Crystal record: Dy2V5Rh3 (Ibam)

The starting structure is that of Sm2Ir3Ge5 (Ibam), with Sm replaced by Dy, Ge replaced by V, and Ir replaced by Rh.

VASP relaxed the atoms and the lattice in PBE, with PBE PAW potentials (V_pv, Rh_pv, Dy_3), a 520 eV cutoff, Gaussian smearing of 0.1 eV and 5×5×5 k-points along the computed cell's own vectors. The spins are collinear and spin–orbit coupling is left out, so no moment has an orbital part. An atom's moment is the part within a sphere round it, so the atoms' moments needn't add up to the cell's.

Computing times, on virtual CPUs of a shared Intel Xeon server
Method | k-points | Work | Runs | Total CPU time
PBE (VASP) | 5×5×5 | 1 cell of 20 atoms, relaxed | 6 | 10 h
A total includes any relaxation, mostly from another method's geometry, and further runs for band edges, spin states, other properties or references, whose cells and meshes can differ.

The 4f electrons of Dy are frozen in the core, as in Dy³⁺, so no computed moment includes theirs. By Hund's rules the free ion has 10 μB, from spin and orbit together, and a crystal's field can lower that. The PBE formation energy is against the pure elements, each relaxed by the same method, and has no fitted corrections. In a test on known compounds, such values lay typically 0.05 eV per atom from measured enthalpies, and over 0.18 in one case of ten. It doesn't show whether the crystal is stable against other compounds.

The crystal is orthorhombic (Ibam). Its 20-atom cell in fractional coordinates:
a, b, c = 8.356, 8.356, 8.356 Å; α, β, γ = 106.23°, 88.3°, 138.61°
V 0.25 0.75 0.5
V 0.75 0.25 0.5
V 0.0042 0.25 0.7542
V 0.4958 0.25 0.2458
V 0.9958 0.75 0.2458
V 0.5042 0.75 0.7542
V 0.6206 0.3714 0.992
V 0.3794 0.6286 0.008
V 0.8794 0.8714 0.7507
V 0.1206 0.1286 0.2493
Rh 0.8764 0.6262 0.5025
Rh 0.1236 0.3738 0.4975
Rh 0.25 0.25 0
Rh 0.75 0.75 0
Rh 0.6236 0.1262 0.7498
Rh 0.3764 0.8738 0.2502
Dy 0.8723 0.2489 0.1212
Dy 0.1277 0.7511 0.8788
Dy 0.6277 0.7489 0.3765
Dy 0.3723 0.2511 0.6235

Spin moments in μB, without the 4f electrons of Dy, in the same order of atoms:
PBE: 0.00 0.00 0.00 0.00 0.00 0.00 0.00 0.00 0.00 0.00 0.00 0.00 0.00 0.00 0.00 0.00 0.00 0.00 0.00 0.00

Net spin moment of the 20-atom cell, without the 4f electrons of Dy: PBE gives 0.00 μB
Formation energy: PBE gives −0.194 eV/atom
Volume: PBE gives 17.76 Å³ per atom

In PBE the state given has no atom with a moment of 0.1 μB or more, and no gap or one of under 0.1 eV. Its spins started with sizes of 2.5 μB on V. The crystal was first relaxed from a start with parallel spins, and two other patterns of signs were then tried at that geometry. Both ended with much the same moments as the first. An order that wasn't tried may lie lower. The relaxation kept the symmetry of the atoms and their starting spins. Any distortions of under 0.02 Å were then averaged out.